Relaxed structures: SrPt3Ga2

In SrPt3Ga2, every Pt atom was replaced by Ag, Ir or Au. Each began in the structure of SrPt3Ga2, and the atoms and the lattice relaxed within its symmetry.

SrPt3Ga2 (P6/mmm), relaxed in optB86b-vdW (VASP):
{"group": "P6/mmm", "cell": {"a": 5.663, "c": 3.987}, "sites": [["Ga", "2c", "1/3", "2/3", 0], ["Pt", "3g", 0, 0.5, 0.5], ["Sr", "1a", 0, 0, 0]]}

SrPt3Ga2 (P6/mmm), relaxed in SCAN (VASP):
{"group": "P6/mmm", "cell": {"a": 5.594, "c": 3.931}, "sites": [["Ga", "2c", "1/3", "2/3", 0], ["Pt", "3g", 0, 0.5, 0.5], ["Sr", "1a", 0, 0, 0]]}

SrPt3Ga2 (P6/mmm), relaxed in MS1 (VASP):
{"group": "P6/mmm", "cell": {"a": 5.631, "c": 3.954}, "sites": [["Ga", "2c", "1/3", "2/3", 0], ["Pt", "3g", 0, 0.5, 0.5], ["Sr", "1a", 0, 0, 0]]}

SrPt3Ga2 (P6/mmm), relaxed in LDA (SIESTA):
{"group": "P6/mmm", "cell": {"a": 5.566, "c": 3.965}, "sites": [["Ga", "2c", "1/3", "2/3", 0], ["Pt", "3g", 0, 0.5, 0.5], ["Sr", "1a", 0, 0, 0]]}

SrAg3Ga2 (P6/mmm), relaxed in optB86b-vdW (VASP):
{"group": "P6/mmm", "cell": {"a": 5.781, "c": 4.308}, "sites": [["Ag", "3g", 0, 0.5, 0.5], ["Ga", "2c", "1/3", "2/3", 0], ["Sr", "1a", 0, 0, 0]]}

SrAg3Ga2 (P6/mmm), relaxed in SCAN (VASP):
{"group": "P6/mmm", "cell": {"a": 5.755, "c": 4.279}, "sites": [["Ag", "3g", 0, 0.5, 0.5], ["Ga", "2c", "1/3", "2/3", 0], ["Sr", "1a", 0, 0, 0]]}

SrAg3Ga2 (P6/mmm), relaxed in MS1 (VASP):
{"group": "P6/mmm", "cell": {"a": 5.789, "c": 4.262}, "sites": [["Ag", "3g", 0, 0.5, 0.5], ["Ga", "2c", "1/3", "2/3", 0], ["Sr", "1a", 0, 0, 0]]}

SrAg3Ga2 (P6/mmm), relaxed in HSE06 (our DFT code):
{"group": "P6/mmm", "cell": {"a": 5.854, "c": 4.319}, "sites": [["Ag", "3g", 0, 0.5, 0.5], ["Ga", "2c", "1/3", "2/3", 0], ["Sr", "1a", 0, 0, 0]]}

SrAg3Ga2 (P6/mmm), relaxed in LDA (SIESTA):
{"group": "P6/mmm", "cell": {"a": 5.671, "c": 4.245}, "sites": [["Ag", "3g", 0, 0.5, 0.5], ["Ga", "2c", "1/3", "2/3", 0], ["Sr", "1a", 0, 0, 0]]}

SrIr3Ga2 (P6/mmm), relaxed in optB86b-vdW (VASP):
{"group": "P6/mmm", "cell": {"a": 5.601, "c": 3.932}, "sites": [["Ga", "2c", "1/3", "2/3", 0], ["Ir", "3g", 0, 0.5, 0.5], ["Sr", "1a", 0, 0, 0]]}

SrIr3Ga2 (P6/mmm), relaxed in SCAN (VASP):
{"group": "P6/mmm", "cell": {"a": 5.527, "c": 3.886}, "sites": [["Ga", "2c", "1/3", "2/3", 0], ["Ir", "3g", 0, 0.5, 0.5], ["Sr", "1a", 0, 0, 0]]}

SrIr3Ga2 (P6/mmm), relaxed in MS1 (VASP):
{"group": "P6/mmm", "cell": {"a": 5.563, "c": 3.911}, "sites": [["Ga", "2c", "1/3", "2/3", 0], ["Ir", "3g", 0, 0.5, 0.5], ["Sr", "1a", 0, 0, 0]]}

SrIr3Ga2 (P6/mmm), relaxed in HSE06 (our DFT code):
{"group": "P6/mmm", "cell": {"a": 5.609, "c": 3.891}, "sites": [["Ga", "2c", "1/3", "2/3", 0], ["Ir", "3g", 0, 0.5, 0.5], ["Sr", "1a", 0, 0, 0]]}

SrIr3Ga2 (P6/mmm), relaxed in LDA (SIESTA):
{"group": "P6/mmm", "cell": {"a": 5.518, "c": 3.915}, "sites": [["Ga", "2c", "1/3", "2/3", 0], ["Ir", "3g", 0, 0.5, 0.5], ["Sr", "1a", 0, 0, 0]]}

SrAu3Ga2 (P6/mmm), relaxed in optB86b-vdW (VASP):
{"group": "P6/mmm", "cell": {"a": 5.935, "c": 4.072}, "sites": [["Au", "3g", 0, 0.5, 0.5], ["Ga", "2c", "1/3", "2/3", 0], ["Sr", "1a", 0, 0, 0]]}

SrAu3Ga2 (P6/mmm), relaxed in SCAN (VASP):
{"group": "P6/mmm", "cell": {"a": 5.923, "c": 3.947}, "sites": [["Au", "3g", 0, 0.5, 0.5], ["Ga", "2c", "1/3", "2/3", 0], ["Sr", "1a", 0, 0, 0]]}

SrAu3Ga2 (P6/mmm), relaxed in MS1 (VASP):
{"group": "P6/mmm", "cell": {"a": 5.919, "c": 3.997}, "sites": [["Au", "3g", 0, 0.5, 0.5], ["Ga", "2c", "1/3", "2/3", 0], ["Sr", "1a", 0, 0, 0]]}

SrAu3Ga2 (P6/mmm), relaxed in HSE06 (our DFT code):
{"group": "P6/mmm", "cell": {"a": 5.908, "c": 4.127}, "sites": [["Au", "3g", 0, 0.5, 0.5], ["Ga", "2c", "1/3", "2/3", 0], ["Sr", "1a", 0, 0, 0]]}

SrAu3Ga2 (P6/mmm), relaxed in LDA (SIESTA):
{"group": "P6/mmm", "cell": {"a": 5.8, "c": 4.09}, "sites": [["Au", "3g", 0, 0.5, 0.5], ["Ga", "2c", "1/3", "2/3", 0], ["Sr", "1a", 0, 0, 0]]}

SrAg3Ga2 (P6/mmm), held on the lattice of SrPt3Ga2, relaxed in r2SCAN (our DFT code):
{"group": "P6/mmm", "cell": {"a": 5.667, "c": 3.961}, "sites": [["Ag", "3g", 0, 0.5, 0.5], ["Ga", "2c", "1/3", "2/3", 0], ["Sr", "1a", 0, 0, 0]]}

SrAg3Ga2 (P6/mmm), held on the lattice of SrPt3Ga2, relaxed in PBEsol (our DFT code):
{"group": "P6/mmm", "cell": {"a": 5.614, "c": 3.969}, "sites": [["Ag", "3g", 0, 0.5, 0.5], ["Ga", "2c", "1/3", "2/3", 0], ["Sr", "1a", 0, 0, 0]]}

SrAg3Ga2 (P6/mmm), held on the lattice of SrPt3Ga2, relaxed in optB86b-vdW (VASP):
{"group": "P6/mmm", "cell": {"a": 5.663, "c": 3.987}, "sites": [["Ag", "3g", 0, 0.5, 0.5], ["Ga", "2c", "1/3", "2/3", 0], ["Sr", "1a", 0, 0, 0]]}

SrAg3Ga2 (P6/mmm), held on the lattice of SrPt3Ga2, relaxed in SCAN (VASP):
{"group": "P6/mmm", "cell": {"a": 5.595, "c": 3.93}, "sites": [["Ag", "3g", 0, 0.5, 0.5], ["Ga", "2c", "1/3", "2/3", 0], ["Sr", "1a", 0, 0, 0]]}

SrAg3Ga2 (P6/mmm), held on the lattice of SrPt3Ga2, relaxed in MS1 (VASP):
{"group": "P6/mmm", "cell": {"a": 5.634, "c": 3.949}, "sites": [["Ag", "3g", 0, 0.5, 0.5], ["Ga", "2c", "1/3", "2/3", 0], ["Sr", "1a", 0, 0, 0]]}

SrAg3Ga2 (P6/mmm), held on the lattice of SrPt3Ga2, relaxed in HSE06 (our DFT code):
{"group": "P6/mmm", "cell": {"a": 5.69, "c": 3.941}, "sites": [["Ag", "3g", 0, 0.5, 0.5], ["Ga", "2c", "1/3", "2/3", 0], ["Sr", "1a", 0, 0, 0]]}

SrAg3Ga2 (P6/mmm), held on the lattice of SrPt3Ga2, relaxed in LDA (SIESTA):
{"group": "P6/mmm", "cell": {"a": 5.565, "c": 3.965}, "sites": [["Ag", "3g", 0, 0.5, 0.5], ["Ga", "2c", "1/3", "2/3", 0], ["Sr", "1a", 0, 0, 0]]}
